Computed properties of VRhCoPd (Pmmm)

VRhCoPd was modelled from VRhCoPt (Pmmm) by replacing Pt by Pd.

Structure relaxed by PBEsol in the program VASP. Relaxed separately: the machine-learned potential MACE-MPA-0 and LDA (GPAW).

Computing times, on virtual CPUs of a shared Intel Xeon server
Method | k-points | One run
PBEsol (VASP) | 10×10×10 | not given
LDA (GPAW) | 10×10×10 | 3 min on 8 CPUs
MS-PBEl (VASP) | 10×10×10 | not given
r2SCAN (GPAW) | 10×10×10 | 18 min on 8 CPUs
MACE-MPA-0 | n/a | under 1 s on 1 CPU
PBEsol+DMFT (w2dynamics) | 14×14×14 | not given
One run is the wall time to compute the 4-atom cell from scratch, at fixed geometry with those k-points, plus any analysis of its bands, orbitals and charges, which differs between methods. DMFT's k-points and times are for primitive cells, which can have fewer atoms, and one run covers its bands and all the iterations of its loop.

The anisotropy is the energy with the spins across an axis, as a mean over such directions, less that with them along it. Here that axis is the orthorhombic axis of 3.78 Å. It is the spin-orbit part alone, with no dipolar or shape energy, for a perfectly ordered crystal at 0 K, from the magnetic force theorem on a finer k-mesh than the one listed (in the first method, 18×18×17). In tests on 17 metals, PBEsol gave the measured sign for 16, but came within a factor of two for only 10. Bulk VRhCoPd was computed with parallel spins. At its relaxed geometry under PBEsol, the lower of two antiparallel starts ends within 15 meV per magnetic atom, so the true order is left open.

Property | Method and value
Formation energy (eV/atom) | MACE-MPA-0 gives −0.200, LDA gives −0.234
Spin moment per atom (μB) | LDA gives 0.14
Volume per atom (Å³) | MACE-MPA-0 gives 13.28, LDA gives 12.36
Magnetocrystalline anisotropy (positive for an easy axis), in meV/atom | LDA gives 0.008

The hybrid HSE06 in the program VASP has no result, as it failed a test of convergence. RPA@PBEsol in the program VASP has no result, as its orbitals don't keep the cell's spin state. Dynamical mean-field theory (PBEsol+DMFT in w2dynamics; U = 7.3 eV and J = 0.88 eV on Co d; U = 5.1 eV and J = 0.7 eV on Pd d; U = 4.5 eV and J = 0.67 eV on Rh d; U = 4.9 eV and J = 0.64 eV on V d) describes the paramagnet at 600 K. Such results depend on U and J. The paramagnet is a Fermi liquid. It has a mass enhancement of 1.7 and no large unscreened d moment.

At 0 K, PBEsol finds no imaginary vibration at the zone centre, though MACE-MPA-0 finds it unstable, with imaginary vibration in a supercell of 32 atoms (down to 52i cm⁻¹).

The crystal is orthorhombic (Pmmm). Its primitive cell in extended XYZ format, in Å:
4
Lattice="3.6695 0 0 0 3.6615 0 0 0 3.7782" pbc="T T T"
V 0 0 0
Co 0 1.831 1.889
Rh 1.835 1.831 0
Pd 1.835 0 1.889